Orthorhombic Rb2VOF5 from first principles

The starting structure is that of K2CrOF5 (C2/c), with Cr replaced by V, and K replaced by Rb.

Method
VASP relaxed the atoms and the lattice in PBE+U, with PBE PAW potentials (O, F, V_pv, Rb_sv), a 520 eV cutoff, Gaussian smearing of 0.05 eV, U = 3.25 eV on V d and 4×4×3 k-points along the computed cell's own vectors. r2SCAN was run once at that geometry, with no U, from the same starting spins. The spins are collinear and spin–orbit coupling is left out, so no moment has an orbital part. An atom's moment is the part within a sphere round it, so the atoms' moments needn't add up to the cell's.

Computing times, on virtual CPUs of a shared Intel Xeon server
Method | k-points | Work | Runs | Total CPU time
PBE+U (VASP) | 4×4×3 | 1 cell of 18 atoms, relaxed | 3 | 72 min
r2SCAN (VASP) | 4×4×3 | 1 cell of 18 atoms, fixed geometry | 1 | 68 min
A total includes any relaxation, mostly from another method's geometry, and further runs for band edges, spin states, other properties or references, whose cells and meshes can differ.

The atoms moved far, or the cell changed much in shape, as it relaxed. So its bonds may not be those of the starting structure. The PBE+U formation energy is against the pure elements, each relaxed by the same method but with no U on V. It includes the fitted corrections of Wang et al. (2021) that the Materials Project uses: −0.687 eV for each O, −0.462 eV for each F and −1.700 eV for each V. In a test on known compounds, such values lay typically 0.05 eV per atom from measured enthalpies, and over 0.18 in one case of ten. It doesn't show whether the crystal is stable against other compounds.

Results
Property | Method and value
Net spin moment of the 18-atom cell | PBE+U gives 0.00 μB, r2SCAN gives 0.01 μB
Formation energy | PBE+U gives −2.986 eV/atom
Volume | PBE+U gives 18.80 Å³ per atom

In PBE+U the state given has no atom with a moment of 0.1 μB or more, and a gap at the computed k-points. Its spins started with sizes of 3 μB on V. The crystal was first relaxed from a start with parallel spins, and one other pattern of signs was then tried at that geometry. That ended with much the same moments as the first. An order that wasn't tried may lie lower. The relaxation kept the symmetry of the atoms and their starting spins. Any distortions of under 0.02 Å were then averaged out. The crystal started in the space group C2/c and ended in Cmcm.

Structure
The crystal is orthorhombic, Cmcm (No. 63), with a = 8.820 Å, b = 8.925 Å, c = 8.596 Å. These and the sites are of the conventional cell, and the computed one has 18 atoms.

Element | Site | Position | Spin moment in PBE+U (μB) | Spin moment in r2SCAN (μB)
O | 4c | 0, 0.0409, 1/4 | 0.00 | 0.00
F | 8f | 0, 0.2471, 0.0335 | 0.00 | 0.00
F | 4c | 0, 0.4515, 1/4 | 0.00 | 0.00
F | 8g | 0.2116, 0.2466, 1/4 | 0.00 | 0.00
V | 4c | 0, 0.2252, 1/4 | 0.00 | 0.00
Rb | 8e | 0.2714, 0, 0 | 0.00 | 0.00